Relaxed structures: MgSc2In

In MgSc2In, one In atom in 8 was replaced by Zn, Cd or Hg. All runs used one cell of 32 atoms, in which the atoms and the lattice relaxed.

MgSc2In (P4/mmm), relaxed in PBEsol:
{"group": "P4/mmm", "cell": {"a": 4.552, "c": 4.206}, "sites": [["In", "1c", 0.5, 0.5, 0], ["Mg", "1a", 0, 0, 0], ["Sc", "2e", 0, 0.5, 0.5]]}

MgSc2In (P4/mmm), relaxed in HSE06:
{"group": "P4/mmm", "cell": {"a": 4.573, "c": 4.306}, "sites": [["In", "1c", 0.5, 0.5, 0], ["Mg", "1a", 0, 0, 0], ["Sc", "2e", 0, 0.5, 0.5]]}

MgSc2In (P4/mmm), relaxed in HISS:
{"group": "P4/mmm", "cell": {"a": 4.556, "c": 4.327}, "sites": [["In", "1c", 0.5, 0.5, 0], ["Mg", "1a", 0, 0, 0], ["Sc", "2e", 0, 0.5, 0.5]]}

Zn substituting for In in MgSc2In (P4/mmm), 1 in 8, relaxed in r2SCAN:
{"group": "I4/mmm", "cell": {"a": 9.182, "c": 16.862}, "sites": [["In", "2a", 0, 0, 0], ["In", "4c", 0, 0.5, 0], ["In", "4d", 0, 0.5, 0.25], ["In", "4e", 0, 0, 0.2502], ["Mg", "8f", 0.25, 0.25, 0.25], ["Mg", "8h", 0.25, 0.25, 0], ["Sc", "16n", 0, 0.2452, 0.378], ["Sc", "16n", 0, 0.2517, 0.1252], ["Zn", "2b", 0, 0, 0.5]]}

Zn substituting for In in MgSc2In (P4/mmm), 1 in 8, relaxed in PBEsol:
{"group": "I4/mmm", "cell": {"a": 9.174, "c": 16.409}, "sites": [["In", "2a", 0, 0, 0], ["In", "4c", 0, 0.5, 0], ["In", "4d", 0, 0.5, 0.25], ["In", "4e", 0, 0, 0.2505], ["Mg", "8f", 0.25, 0.25, 0.25], ["Mg", "8h", 0.2494, 0.2494, 0], ["Sc", "16n", 0, 0.245, 0.3783], ["Sc", "16n", 0, 0.2514, 0.1254], ["Zn", "2b", 0, 0, 0.5]]}

Zn substituting for In in MgSc2In (P4/mmm), 1 in 8, relaxed in HSE06:
{"group": "I4/mmm", "cell": {"a": 9.158, "c": 17.019}, "sites": [["In", "2a", 0, 0, 0], ["In", "4c", 0, 0.5, 0], ["In", "4d", 0, 0.5, 0.25], ["In", "4e", 0, 0, 0.25], ["Mg", "8f", 0.25, 0.25, 0.25], ["Mg", "8h", 0.2492, 0.2492, 0.5], ["Sc", "16n", 0, 0.2457, 0.3775], ["Sc", "16n", 0, 0.2513, 0.1251], ["Zn", "2b", 0, 0, 0.5]]}

Zn substituting for In in MgSc2In (P4/mmm), 1 in 8, relaxed in HISS:
{"group": "I4/mmm", "cell": {"a": 9.117, "c": 17.127}, "sites": [["In", "2b", 0, 0, 0.5], ["In", "4c", 0, 0.5, 0], ["In", "4d", 0, 0.5, 0.25], ["In", "4e", 0, 0, 0.2502], ["Mg", "8f", 0.25, 0.25, 0.25], ["Mg", "8h", 0.2489, 0.2489, 0], ["Sc", "16n", 0, 0.2457, 0.1226], ["Sc", "16n", 0, 0.2512, 0.375], ["Zn", "2a", 0, 0, 0]]}

Cd substituting for In in MgSc2In (P4/mmm), 1 in 8, relaxed in r2SCAN:
{"group": "I4/mmm", "cell": {"a": 9.19, "c": 16.989}, "sites": [["Cd", "2b", 0, 0, 0.5], ["In", "2a", 0, 0, 0], ["In", "4c", 0, 0.5, 0], ["In", "4d", 0, 0.5, 0.25], ["In", "4e", 0, 0, 0.2505], ["Mg", "8f", 0.25, 0.25, 0.25], ["Mg", "8h", 0.2486, 0.2486, 0.5], ["Sc", "16n", 0, 0.2498, 0.3754], ["Sc", "16n", 0, 0.2502, 0.1248]]}

Cd substituting for In in MgSc2In (P4/mmm), 1 in 8, relaxed in PBEsol:
{"group": "I4/mmm", "cell": {"a": 9.141, "c": 16.672}, "sites": [["Cd", "2b", 0, 0, 0.5], ["In", "2a", 0, 0, 0], ["In", "4c", 0, 0.5, 0], ["In", "4d", 0, 0.5, 0.25], ["In", "4e", 0, 0, 0.2508], ["Mg", "8f", 0.25, 0.25, 0.25], ["Mg", "8h", 0.2487, 0.2487, 0.5], ["Sc", "16n", 0, 0.2502, 0.1248], ["Sc", "16n", 0, 0.2502, 0.3753]]}

Cd substituting for In in MgSc2In (P4/mmm), 1 in 8, relaxed in HSE06:
{"group": "I4/mmm", "cell": {"a": 9.168, "c": 17.122}, "sites": [["Cd", "2b", 0, 0, 0.5], ["In", "2a", 0, 0, 0], ["In", "4c", 0, 0.5, 0], ["In", "4d", 0, 0.5, 0.25], ["In", "4e", 0, 0, 0.2501], ["Mg", "8f", 0.25, 0.25, 0.25], ["Mg", "8h", 0.2483, 0.2483, 0.5], ["Sc", "16n", 0, 0.2492, 0.3753], ["Sc", "16n", 0, 0.2501, 0.1248]]}

Cd substituting for In in MgSc2In (P4/mmm), 1 in 8, relaxed in HISS:
{"group": "I4/mmm", "cell": {"a": 9.125, "c": 17.243}, "sites": [["Cd", "2b", 0, 0, 0.5], ["In", "2a", 0, 0, 0], ["In", "4c", 0, 0.5, 0], ["In", "4d", 0, 0.5, 0.25], ["In", "4e", 0, 0, 0.2498], ["Mg", "8f", 0.25, 0.25, 0.25], ["Mg", "8h", 0.2482, 0.2482, 0.5], ["Sc", "16n", 0, 0.249, 0.3754], ["Sc", "16n", 0, 0.25, 0.1248]]}

Hg substituting for In in MgSc2In (P4/mmm), 1 in 8, relaxed in r2SCAN:
{"group": "I4/mmm", "cell": {"a": 9.162, "c": 17.022}, "sites": [["Hg", "2b", 0, 0, 0.5], ["In", "2a", 0, 0, 0], ["In", "4c", 0, 0.5, 0], ["In", "4d", 0, 0.5, 0.25], ["In", "4e", 0, 0, 0.2499], ["Mg", "8f", 0.25, 0.25, 0.25], ["Mg", "8h", 0.2494, 0.2494, 0.5], ["Sc", "16n", 0, 0.2477, 0.3761], ["Sc", "16n", 0, 0.2507, 0.1247]]}

Hg substituting for In in MgSc2In (P4/mmm), 1 in 8, relaxed in PBEsol:
{"group": "I4/mmm", "cell": {"a": 9.118, "c": 16.703}, "sites": [["Hg", "2a", 0, 0, 0], ["In", "2b", 0, 0, 0.5], ["In", "4c", 0, 0.5, 0], ["In", "4d", 0, 0.5, 0.25], ["In", "4e", 0, 0, 0.2499], ["Mg", "8f", 0.25, 0.25, 0.25], ["Mg", "8h", 0.2492, 0.2492, 0], ["Sc", "16n", 0, 0.2484, 0.1242], ["Sc", "16n", 0, 0.2507, 0.3753]]}

Hg substituting for In in MgSc2In (P4/mmm), 1 in 8, relaxed in HSE06:
{"group": "I4/mmm", "cell": {"a": 9.153, "c": 17.11}, "sites": [["Hg", "2b", 0, 0, 0.5], ["In", "2a", 0, 0, 0], ["In", "4c", 0, 0.5, 0], ["In", "4d", 0, 0.5, 0.25], ["In", "4e", 0, 0, 0.2497], ["Mg", "8f", 0.25, 0.25, 0.25], ["Mg", "8h", 0.249, 0.249, 0.5], ["Sc", "16n", 0, 0.2475, 0.3762], ["Sc", "16n", 0, 0.2507, 0.1247]]}

Hg substituting for In in MgSc2In (P4/mmm), 1 in 8, relaxed in HISS:
{"group": "I4/mmm", "cell": {"a": 9.109, "c": 17.231}, "sites": [["Hg", "2b", 0, 0, 0.5], ["In", "2a", 0, 0, 0], ["In", "4c", 0, 0.5, 0], ["In", "4d", 0, 0.5, 0.25], ["In", "4e", 0, 0, 0.2497], ["Mg", "8f", 0.25, 0.25, 0.25], ["Mg", "8h", 0.2487, 0.2487, 0.5], ["Sc", "16n", 0, 0.2475, 0.3763], ["Sc", "16n", 0, 0.2507, 0.1247]]}
